HfNb2C3 (C2/m)

This crystal was modelled from HfTa2C3 (C2/m; itself made from TaC by substitution) by replacing Ta by Nb.

Method
PBE: plane-wave DFT (GPAW), gave the structure
SevenNet-l3i5: machine-learned potential, relaxed for itself

Computing times, on virtual CPUs of a shared server
Method | k-points | One run
PBE (GPAW) | 8×8×7 | 2.4 min on 8 CPUs
r2SCAN (Quantum ESPRESSO) | 8×8×7 | not given
SevenNet-l3i5 | n/a | under 1 s on 1 CPU
One run is the wall time to compute the 12-atom cell from scratch, at fixed geometry with those k-points, plus any analysis of its bands, orbitals and charges, which differs between methods.

The density of states is a broadened average over interpolated bands, and can be 20% or more from the value at the Fermi level itself. The formation energy's elemental references include diamond-cubic C.

Structure
The crystal is monoclinic (C2/m). Its primitive cell in extended XYZ format, in Å:
12
Lattice="-4.8059 2.7744 0.0005 4.8059 2.7744 0.0005 0 -1.8495 -5.2421" pbc="T T T"
C -1.588 2.782 -3.907
C 1.588 2.782 -3.907
C -1.588 0.917 -1.334
C 0 -0.014 -3.892
C 1.588 0.917 -1.334
C 0 3.714 -1.349
Hf -1.602 2.774 0
Hf 1.602 2.774 0
Nb 0 0 0
Nb 0 1.85 -2.621
Nb 3.194 1.85 -2.621
Nb -3.194 1.85 -2.621

Properties
Property | Method and value
Formation energy (eV/atom) | PBE gives −0.763, SevenNet-l3i5 gives −0.724
Volume per atom (Å³) | PBE gives 11.65, SevenNet-l3i5 gives 11.77
Bulk modulus (GPa) | SevenNet-l3i5 gives 276
Density of states within 0.4 eV of E_F (states/eV per atom) | PBE gives 0.32

It has no band gap in PBE, and the states at the Fermi level are mainly Nb d.

Stability
At 0 K, SevenNet-l3i5 finds no imaginary vibration at the zone centre.